Ba2SrCaSe2S2 (P2/m)

This crystal was built from Ba2SrCaSe4 (P2/m) by replacing 50% of the Se by S in an ordered pattern.

Method
The geometry is from HSE06 (our DFT code, 420 eV cutoff) under symmetry constraints. Values from r2SCAN (our DFT code) and the machine-learned potential PET-MAD-S 1.6 follow a separate relaxation.

Computing times, on virtual CPUs of a shared AMD EPYC server
Method | k-points | One run
HSE06 (our DFT code) | 4×6×4 | 52 s on 4 CPUs
HSE06 (VASP) | 2×4×2 | not given
r2SCAN (our DFT code) | 4×6×4 | 85 s on 1 CPU
GLLB-SC (GPAW) | 4×6×4 | not given
r2SCAN-L (VASP) | 4×6×4 | not given
DSH (our DFT code) | 2×4×2 | 1.7 min on 1 CPU
PET-MAD-S 1.6 | n/a | under 1 s on 1 CPU
One run is the wall time to compute the 8-atom cell from scratch, at fixed geometry with those k-points, plus any analysis of its bands, orbitals and charges, which differs between methods. One run of DSH (our DFT code) leaves out the run for its permittivity. Semilocal runs correct the energies, forces and stresses of HSE06 (VASP) for a coarse k-mesh, and a single run's time leaves them out.

The formation energy's elemental references include the S8 molecule.

Structure
The crystal is monoclinic (P2/m). Its primitive cell in extended XYZ format, in Å:
8
Lattice="7.677 0 -0.0201 0 4.4124 0 -2.5764 0 7.2529" pbc="T T T"
Ca 2.55 0 3.616
S 0.017 0 5.32
S 5.084 0 1.913
Se 1.32 2.206 1.973
Se 3.781 2.206 5.26
Sr -1.288 2.206 3.626
Ba 0 0 0
Ba 3.839 2.206 -0.01

Stability
At 0 K, PBEsol in our DFT code finds no imaginary vibration at the zone centre. Its HSE06 energy of mixing from Ba2SrCaSe4 and Ba2SrCaS4 in the P2/m structure is +9 meV/atom.

Properties
Property | HSE06 | r2SCAN | PET-MAD-S 1.6
Band gap (eV) | 2.95 | 2.45 | n/a
Formation energy (eV/atom) | −2.254 | −2.375 | −2.404
Volume per atom (Å³) | 30.68 | 30.79 | 30.69
Bulk modulus (GPa) | n/a | n/a | 47
Harmonic-mean hole mass (m_e) | 0.50 | 0.57 | n/a
Shear modulus (GPa) | n/a | n/a | 30

In HSE06 the gap is nearly direct; the valence edge is mainly Se p and S p; the conduction edge is mainly Ba d, Sr d and Ca d. GLLB-SC in the program GPAW disagrees on the band gap, giving 4.17 eV.